Relaxed structures: Gd3NbO7

Hydrostatic pressure was applied to Gd3NbO7. The atoms and the lattice relaxed at each pressure.

Gd3NbO7 (C2221), spin-polarized, relaxed in r2SCAN (VASP):
{"group": "C222_1", "cell": {"a": 7.598, "b": 10.62, "c": 7.522}, "sites": [["Gd", "4a", 0.0342, 0, 0.5], ["Gd", "8c", 0.2325, 0.2685, 0.2593], ["Nb", "4a", 0.0023, 0.5, 0.5], ["O", "4b", 0, 0.1289, 0.75], ["O", "4b", 0, 0.1386, 0.25], ["O", "4b", 0, 0.4347, 0.25], ["O", "8c", 0.1765, 0.373, 0.5439], ["O", "8c", 0.2039, 0.3778, 0.9772]]}

Gd3NbO7 (C2221), at 5 GPa, spin-polarized, relaxed in PBEsol (VASP):
{"group": "C222_1", "cell": {"a": 7.378, "b": 10.457, "c": 7.449}, "sites": [["Gd", "4a", 0.0195, 0, 0.5], ["Gd", "8c", 0.2321, 0.2691, 0.2567], ["Nb", "4a", 0.0013, 0.5, 0.5], ["O", "4b", 0, 0.1293, 0.75], ["O", "4b", 0, 0.1355, 0.25], ["O", "4b", 0, 0.4336, 0.25], ["O", "8c", 0.1881, 0.3743, 0.5399], ["O", "8c", 0.2041, 0.3771, 0.9744]]}

Gd3NbO7 (C2221), at 5 GPa, spin-polarized, relaxed in r2SCAN (VASP):
{"group": "C222_1", "cell": {"a": 7.432, "b": 10.524, "c": 7.49}, "sites": [["Gd", "4a", 0.019, 0, 0.5], ["Gd", "8c", 0.2324, 0.2685, 0.2559], ["Nb", "4a", 0.0016, 0.5, 0.5], ["O", "4b", 0, 0.1295, 0.75], ["O", "4b", 0, 0.136, 0.25], ["O", "4b", 0, 0.4347, 0.25], ["O", "8c", 0.1875, 0.3747, 0.5388], ["O", "8c", 0.2024, 0.3773, 0.9738]]}

Gd3NbO7 (C2221), at 10 GPa, spin-polarized, relaxed in PBEsol (VASP):
{"group": "C222_1", "cell": {"a": 7.257, "b": 10.372, "c": 7.415}, "sites": [["Gd", "4a", 0.0003, 0, 0], ["Gd", "8c", 0.2319, 0.269, 0.25], ["Nb", "4a", 0.0001, 0.5, 0], ["O", "4b", 0, 0.1296, 0.75], ["O", "4b", 0, 0.1336, 0.25], ["O", "4b", 0, 0.4337, 0.25], ["O", "8c", 0.1995, 0.3759, 0.968], ["O", "8c", 0.1996, 0.376, 0.532]]}

Gd3NbO7 (C2221), at 10 GPa, spin-polarized, relaxed in r2SCAN (VASP):
{"group": "C222_1", "cell": {"a": 7.317, "b": 10.44, "c": 7.455}, "sites": [["Gd", "4a", 0.0003, 0, 0], ["Gd", "8c", 0.2323, 0.2686, 0.2499], ["Nb", "4a", 0, 0.5, 0], ["O", "4b", 0, 0.1298, 0.75], ["O", "4b", 0, 0.1343, 0.25], ["O", "4b", 0, 0.4346, 0.25], ["O", "8c", 0.1979, 0.3762, 0.968], ["O", "8c", 0.1982, 0.3762, 0.5319]]}

Gd3NbO7 (C2221), at 15 GPa, spin-polarized, relaxed in PBEsol (VASP):
{"group": "C222_1", "cell": {"a": 7.188, "b": 10.298, "c": 7.371}, "sites": [["Gd", "4a", 0.0001, 0, 0], ["Gd", "8c", 0.2318, 0.2693, 0.25], ["Nb", "4a", 0, 0.5, 0], ["O", "4b", 0, 0.1297, 0.75], ["O", "4b", 0, 0.1327, 0.25], ["O", "4b", 0, 0.4333, 0.25], ["O", "8c", 0.2007, 0.3757, 0.9679], ["O", "8c", 0.2008, 0.3758, 0.532]]}

Gd3NbO7 (C2221), at 15 GPa, spin-polarized, relaxed in r2SCAN (VASP):
{"group": "C222_1", "cell": {"a": 7.247, "b": 10.364, "c": 7.409}, "sites": [["Gd", "4a", 0.0001, 0, 0.5], ["Gd", "8c", 0.2321, 0.2689, 0.25], ["Nb", "4a", 0, 0.5, 0.5], ["O", "4b", 0, 0.1299, 0.75], ["O", "4b", 0, 0.1334, 0.25], ["O", "4b", 0, 0.4342, 0.25], ["O", "8c", 0.1992, 0.376, 0.5321], ["O", "8c", 0.1992, 0.376, 0.968]]}
